Relaxed structures: Ti4AuZnC2

In Ti4AuZnC2, one C atom in 8 was replaced by B, N or Si. All runs used one cell of 32 atoms, in which the atoms and the lattice relaxed.

B substituting for C in Ti4AuZnC2 (P-6m2), 1 in 8, relaxed in r2SCAN:
{"group": "P3m1", "cell": {"a": 6.129, "c": 13.648}, "sites": [["Au", "1c", "2/3", "1/3", 0.9974], ["Au", "3d", 0.1671, 0.3341, 0], ["B", "1a", 0, 0, 0.2508], ["C", "1a", 0, 0, 0.7491], ["C", "3d", 0.0001, 0.5001, 0.7499], ["C", "3d", 0.0002, 0.5001, 0.2502], ["Ti", "1b", "1/3", "2/3", 0.1654], ["Ti", "1b", "1/3", "2/3", 0.835], ["Ti", "1c", "2/3", "1/3", 0.3338], ["Ti", "1c", "2/3", "1/3", 0.666], ["Ti", "3d", 0.1669, 0.3337, 0.6651], ["Ti", "3d", 0.1698, 0.3397, 0.3369], ["Ti", "3d", 0.3324, 0.1662, 0.8349], ["Ti", "3d", 0.3389, 0.1695, 0.1626], ["Zn", "1b", "1/3", "2/3", 0.5018], ["Zn", "3d", 0.3391, 0.1695, 0.5006]]}

B substituting for C in Ti4AuZnC2 (P-6m2), 1 in 8, relaxed in PBEsol:
{"group": "P3m1", "cell": {"a": 6.072, "c": 13.576}, "sites": [["Au", "1c", "2/3", "1/3", 0.9977], ["Au", "3d", 0.1669, 0.3338, 0.9999], ["B", "1a", 0, 0, 0.2509], ["C", "1a", 0, 0, 0.749], ["C", "3d", 0.0001, 0.5001, 0.2504], ["C", "3d", 0.0001, 0.5001, 0.7496], ["Ti", "1b", "1/3", "2/3", 0.1656], ["Ti", "1b", "1/3", "2/3", 0.8347], ["Ti", "1c", "2/3", "1/3", 0.334], ["Ti", "1c", "2/3", "1/3", 0.6657], ["Ti", "3d", 0.1668, 0.3336, 0.6651], ["Ti", "3d", 0.1701, 0.3403, 0.3372], ["Ti", "3d", 0.3327, 0.1664, 0.8346], ["Ti", "3d", 0.3398, 0.1699, 0.1627], ["Zn", "1b", "1/3", "2/3", 0.502], ["Zn", "3d", 0.3378, 0.1689, 0.5006]]}

N substituting for C in Ti4AuZnC2 (P-6m2), 1 in 8, relaxed in r2SCAN:
{"group": "P3m1", "cell": {"a": 6.094, "c": 13.617}, "sites": [["Au", "1c", "2/3", "1/3", 0.0018], ["Au", "3d", 0.1664, 0.3328, 0], ["C", "1a", 0, 0, 0.7497], ["C", "3d", 0.5001, 0.0002, 0.7492], ["C", "3d", 0.5001, 0.0002, 0.2508], ["N", "1a", 0, 0, 0.2504], ["Ti", "1b", "1/3", "2/3", 0.1645], ["Ti", "1b", "1/3", "2/3", 0.8353], ["Ti", "1c", "2/3", "1/3", 0.3362], ["Ti", "1c", "2/3", "1/3", 0.6641], ["Ti", "3d", 0.1658, 0.3316, 0.3341], ["Ti", "3d", 0.1665, 0.3331, 0.6648], ["Ti", "3d", 0.3329, 0.1664, 0.1661], ["Ti", "3d", 0.3339, 0.167, 0.8353], ["Zn", "1b", "1/3", "2/3", 0.4988], ["Zn", "3d", 0.3285, 0.1642, 0.4995]]}

N substituting for C in Ti4AuZnC2 (P-6m2), 1 in 8, relaxed in PBEsol:
{"group": "P3m1", "cell": {"a": 6.04, "c": 13.541}, "sites": [["Au", "1c", "2/3", "1/3", 0.0018], ["Au", "3d", 0.1664, 0.3328, 0.0001], ["C", "1a", 0, 0, 0.7495], ["C", "3d", 0.5001, 0.0001, 0.7491], ["C", "3d", 0.5001, 0.0002, 0.2509], ["N", "1a", 0, 0, 0.2506], ["Ti", "1b", "1/3", "2/3", 0.1647], ["Ti", "1b", "1/3", "2/3", 0.835], ["Ti", "1c", "2/3", "1/3", 0.3363], ["Ti", "1c", "2/3", "1/3", 0.6641], ["Ti", "3d", 0.1657, 0.3313, 0.3343], ["Ti", "3d", 0.1666, 0.3332, 0.6646], ["Ti", "3d", 0.3324, 0.1662, 0.1664], ["Ti", "3d", 0.3338, 0.1669, 0.835], ["Zn", "1b", "1/3", "2/3", 0.4986], ["Zn", "3d", 0.3292, 0.1646, 0.4994]]}

Si substituting for C in Ti4AuZnC2 (P-6m2), 1 in 8, relaxed in r2SCAN:
{"group": "P3m1", "cell": {"a": 6.214, "c": 13.622}, "sites": [["Au", "1c", "2/3", "1/3", 0.9915], ["Au", "3d", 0.1681, 0.3363, 0.9989], ["C", "1a", 0, 0, 0.7489], ["C", "3d", 0.0003, 0.5002, 0.7502], ["C", "3d", 0.0004, 0.5002, 0.2494], ["Si", "1a", 0, 0, 0.2516], ["Ti", "1b", "1/3", "2/3", 0.166], ["Ti", "1b", "1/3", "2/3", 0.8348], ["Ti", "1c", "2/3", "1/3", 0.332], ["Ti", "1c", "2/3", "1/3", 0.6677], ["Ti", "3d", 0.1669, 0.3338, 0.6662], ["Ti", "3d", 0.1828, 0.3656, 0.3425], ["Ti", "3d", 0.3323, 0.1661, 0.8342], ["Ti", "3d", 0.3624, 0.1812, 0.1567], ["Zn", "1b", "1/3", "2/3", 0.5086], ["Zn", "3d", 0.3479, 0.1739, 0.5015]]}

Si substituting for C in Ti4AuZnC2 (P-6m2), 1 in 8, relaxed in PBEsol:
{"group": "P3m1", "cell": {"a": 6.155, "c": 13.55}, "sites": [["Au", "1c", "2/3", "1/3", 0.9918], ["Au", "3d", 0.1677, 0.3354, 0.9988], ["C", "1a", 0, 0, 0.7489], ["C", "3d", 0.0003, 0.5001, 0.2496], ["C", "3d", 0.0004, 0.5002, 0.7497], ["Si", "1a", 0, 0, 0.2526], ["Ti", "1b", "1/3", "2/3", 0.1663], ["Ti", "1b", "1/3", "2/3", 0.8344], ["Ti", "1c", "2/3", "1/3", 0.3321], ["Ti", "1c", "2/3", "1/3", 0.6671], ["Ti", "3d", 0.1668, 0.3335, 0.6661], ["Ti", "3d", 0.1838, 0.3676, 0.3431], ["Ti", "3d", 0.3327, 0.1663, 0.8337], ["Ti", "3d", 0.363, 0.1815, 0.1567], ["Zn", "1b", "1/3", "2/3", 0.5092], ["Zn", "3d", 0.344, 0.172, 0.5014]]}
